Relaxed structures: ZrTi3O8

One point defect at a time was put into ZrTi3O8: O vacancy (site 1 of 3); Ti vacancy (site 2 of 2). The perfect cell has 36 atoms. Its lattice was held, and the atoms relaxed.

A neutral O vacancy (site 1 of 3) in ZrTi3O8 (C222), 36-atom cell, spin-polarized, relaxed in PBEsol (VASP):
35
Lattice="0 -5.4141 -5.4051 4.9467 -5.4141 2.7025 -4.9467 -5.4141 2.7025" pbc="T T T"
O 0.57 -6.748 -4.042
O -2.106 -8.121 -2.703
Zr -0.078 -8.121 -2.703
Ti -2.43 -12.024 -1.478
O 4.49 -9.558 -1.371
O 0.57 -9.494 -1.363
O -0.457 -12.099 -1.332
Ti -2.478 -6.78 -1.278
O -0.497 -6.734 -1.285
O 0.479 -4.132 -1.324
Ti 2.517 -9.632 -1.225
O 2.823 -8.09 -0.075
O -2.06 -10.901 0.04
O 2.056 -10.868 0.034
Ti 0.007 -10.821 -0.001
O -2.843 -8.137 0.02
Zr 4.928 -8.116 0.008
O -2.075 -5.414 0
Ti -0.005 -5.414 0
O 2.049 -5.414 0
O 0.472 -12.116 1.329
O -0.503 -9.485 1.254
O 0.479 -6.696 1.324
Ti 2.458 -6.713 1.341
O -0.497 -4.094 1.285
Ti -2.478 -4.048 1.278
Ti -2.488 -9.529 1.361
O 4.443 -6.757 1.448
Zr -0.018 -8.126 2.694
O 2.104 -8.106 2.683
Ti -4.94 -5.421 2.704
O -2.891 -5.374 2.668
O 2.886 -5.341 2.662
O -2.124 -8.152 2.778
O 0.472 -9.54 4.076

A neutral Ti vacancy (site 2 of 2) in ZrTi3O8 (C222), 36-atom cell, spin-polarized, relaxed in PBEsol (VASP):
35
Lattice="0 -5.4141 -5.4051 4.9467 -5.4141 2.7025 -4.9467 -5.4141 2.7025" pbc="T T T"
O 0.654 -6.703 -4.063
O 2.181 -8.196 -2.694
O -2.11 -8.122 -2.697
Zr 0.039 -8.095 -2.74
Ti -2.512 -12.21 -1.304
O -0.417 -12.162 -1.267
O 4.329 -9.553 -1.332
O 0.404 -9.495 -1.27
Ti 2.552 -9.514 -1.293
Ti -2.49 -6.77 -1.336
O -0.499 -6.703 -1.332
O 0.489 -4.106 -1.323
O 2.057 -10.863 0.006
O -2.073 -10.84 0.016
Ti -0.004 -10.821 -0.007
O -2.847 -8.121 0
O 2.712 -8.121 0
Zr 4.871 -8.121 0
O -2.073 -5.402 -0.016
Ti -0.004 -5.421 0.007
O 2.057 -5.38 -0.006
O 0.489 -12.136 1.323
Ti -2.49 -9.473 1.336
O -0.499 -9.539 1.332
O 0.404 -6.748 1.27
Ti 2.552 -6.729 1.293
O 4.329 -6.689 1.332
O -0.417 -4.08 1.267
Ti -2.512 -4.032 1.304
O -2.11 -8.12 2.697
Zr 0.039 -8.147 2.74
O 2.181 -8.047 2.694
O -2.332 -5.414 2.703
O 2.292 -5.414 2.703
O 0.654 -9.539 4.063
